Tl2LiAgIBrCl2 (Pmm2)

This crystal was built from Cs2LiAgBr4 (P4mm) by replacing 50% of the Br by Cl in an ordered pattern, then replacing Cs by Tl, then replacing 50% of the Br by I in an ordered pattern.

HSE06: hybrid DFT (VASP), gave the structure
r2SCAN: meta-GGA DFT (VASP), relaxed for itself
MACE-MPA-0: machine-learned potential, relaxed for itself

Computing times, on virtual CPUs of a shared AMD EPYC server
Method | k-points | One run
HSE06 (VASP) | 4×3×2 | 5.5 min on 12 CPUs
r2SCAN (VASP) | 7×5×3 | 4.6 min on 2 CPUs
B3PW91 (VASP) | 4×3×2 | 3.8 min on 16 CPUs
MACE-MPA-0 | n/a | under 1 s on 1 CPU
One run is the wall time to compute the 8-atom cell from scratch, at fixed geometry with those k-points, plus any analysis of its bands, orbitals and charges, which differs between methods. Semilocal runs correct the energies, forces and stresses of HSE06 (VASP) and B3PW91 (VASP) for a coarse k-mesh, and a single run's time leaves them out.

A machine-learned potential finds that this structure, once disturbed, distorts and gains at least 5 meV per atom. Spin-orbit coupling is left out of the properties listed below, though the crystal holds I and Tl. The formation energy's elemental references include the Br2 molecule and the I2 molecule. The HSE06 k-mesh is coarse, which can put its gap about 0.05 eV off.

data_Tl2LiAgIBrCl2
_symmetry_space_group_name_H-M 'Pmm2'
_symmetry_Int_Tables_number 25
_cell_length_a 4.402
_cell_length_b 5.489
_cell_length_c 10.222
_cell_angle_alpha 90
_cell_angle_beta 90
_cell_angle_gamma 90
loop_
_atom_site_label
_atom_site_fract_x
_atom_site_fract_y
_atom_site_fract_z
Li1 0 0 0.6369
I1 0 0 0.3427
Cl1 0.5 0.5 0.0452
Cl2 0.5 0 0.7486
Br1 0 0.5 0.6303
Ag1 0.5 0.5 0.7961
Tl1 0 0 0.0148
Tl2 0.5 0.5 0.3623

At 0 K, PBEsol in the program GPAW finds it unstable, with imaginary vibration at the zone centre (down to 47i cm⁻¹).

Property | Method and value
Band gap (eV) | HSE06 gives 2.83, r2SCAN gives 2.31
Formation energy (eV/atom) | HSE06 gives −1.030, r2SCAN gives −1.109, MACE-MPA-0 gives −1.024
Volume per atom (Å³) | HSE06 gives 30.88, r2SCAN gives 29.90, MACE-MPA-0 gives 31.52
Harmonic-mean electron mass (m_e) | r2SCAN gives 0.686

In HSE06 the gap is indirect; the conduction edge is mainly Tl p.